Relaxed structures: HfTiV2O8

In HfTiV2O8, every Ti atom was replaced by Nb or Mo. Each began in the structure of HfTiV2O8, and the atoms and the lattice relaxed within its symmetry.

HfTiV2O8 (P2), spin-polarized, unstable to distortion according to a learned potential, relaxed in RPBE (SIESTA):
{"group": "P2", "cell": {"a": 5.473, "b": 5.488, "c": 5.621, "beta": 119.13}, "sites": [["Hf", "1c", 0.5, 0.5016, 0], ["O", "2e", 0.1947, 0.236, 0.8998], ["O", "2e", 0.2025, 0.0079, 0.4074], ["O", "2e", 0.2844, 0.5042, 0.5704], ["O", "2e", 0.288, 0.7595, 0.0934], ["Ti", "1d", 0.5, 0.7432, 0.5], ["V", "1a", 0, 0.0022, 0], ["V", "1b", 0, 0.2379, 0.5]]}

HfNbV2O8 (P2), spin-polarized, relaxed in RPBE (SIESTA):
{"group": "P2", "cell": {"a": 5.548, "b": 5.543, "c": 5.707, "beta": 118.82}, "sites": [["Hf", "1c", 0.5, 0.5058, 0], ["Nb", "1b", 0, 0.2462, 0.5], ["O", "2e", 0.1978, 0.2466, 0.908], ["O", "2e", 0.1996, 0.9941, 0.408], ["O", "2e", 0.2874, 0.495, 0.5753], ["O", "2e", 0.2968, 0.7645, 0.1017], ["V", "1a", 0, 0.9893, 0], ["V", "1d", 0.5, 0.7583, 0.5]]}

HfMoV2O8 (P2), spin-polarized, unstable to distortion according to a learned potential, relaxed in RPBE (SIESTA):
{"group": "P2", "cell": {"a": 5.511, "b": 5.515, "c": 5.705, "beta": 118.61}, "sites": [["Hf", "1c", 0.5, 0.5042, 0], ["Mo", "1b", 0, 0.248, 0.5], ["O", "2e", 0.1964, 0.2403, 0.903], ["O", "2e", 0.2003, 0.0023, 0.4074], ["O", "2e", 0.2846, 0.4993, 0.5742], ["O", "2e", 0.2932, 0.7594, 0.0996], ["V", "1a", 0, 0.9884, 0], ["V", "1d", 0.5, 0.7569, 0.5]]}
